Crystal record: In3Ge2Bi2 (C2/m)

In3Ge2Bi2 was modelled from In3Ga2Bi2 (C2/m) by replacing Ga by Ge.

Our DFT code relaxed the cell in PBEsol, with our DFT code's soft PAW datasets, plane waves to 420 eV, Gaussian smearing of 0.1 eV. A copy was also relaxed with the hybrid HSE12s (our DFT code).

Computing times, on virtual CPUs of a shared AMD EPYC server
Method | k-points | One run
PBEsol (our DFT code) | 8×8×8 | 97 s on 1 CPU
OFR2 (VASP) | 8×8×8 | not given
HSE12s (our DFT code) | 7×7×7 | 70 s on 8 CPUs
One run is the wall time to compute the 7-atom cell from scratch, at fixed geometry with those k-points, plus any analysis of its bands, orbitals and charges, which differs between methods.

A machine-learned potential finds that this structure, once disturbed, distorts and gains at least 11 meV per atom. HSE12s tends to make a metal's bands too wide and its moments too large, so a GGA is often nearer to measurement. HSE12s is a refit of the screened hybrid HSE06, with more exact exchange of half the range. The density of states is a broadened average over interpolated bands, and can be 20% or more from the value at the Fermi level itself.

The crystal is monoclinic (C2/m). Its primitive cell in JSON:
{"lattice_angstrom": [[0.0, 4.2246, 0.0], [-0.6472, 0.0, 4.9206], [9.0217, -2.1123, 0.6029]], "species": ["Ge", "Ge", "In", "In", "In", "Bi", "Bi"], "fractional": [[0.4468, 0.6519, 0.8936], [0.5532, 0.3481, 0.1064], [0.0, 0.0, 0.0], [0.3089, 0.8921, 0.6179], [0.6911, 0.1079, 0.3821], [0.1419, 0.6151, 0.2839], [0.8581, 0.3849, 0.7161]]}

At 0 K, PBEsol finds no imaginary vibration at the zone centre. In PBEsol it is unstable against its elements.

Property | PBEsol | HSE12s
Formation energy (eV/atom) | 0.116 | n/a
Volume per atom (Å³) | 27.03 | 28.28
Bulk modulus (GPa) | 39 | n/a
Density of states at E_F (states/eV per atom) | 0.40 | 0.29
Shear modulus (GPa) | 8 | n/a

It has no band gap in PBEsol, and the states at the Fermi level are mainly In p, Bi p and Ge p. It has none in HSE12s either. r2SCAN in our DFT code has no result, as it relaxes the crystal to another structure. MS0 in the program VASP has no result, as its relaxation didn't settle in 14 steps.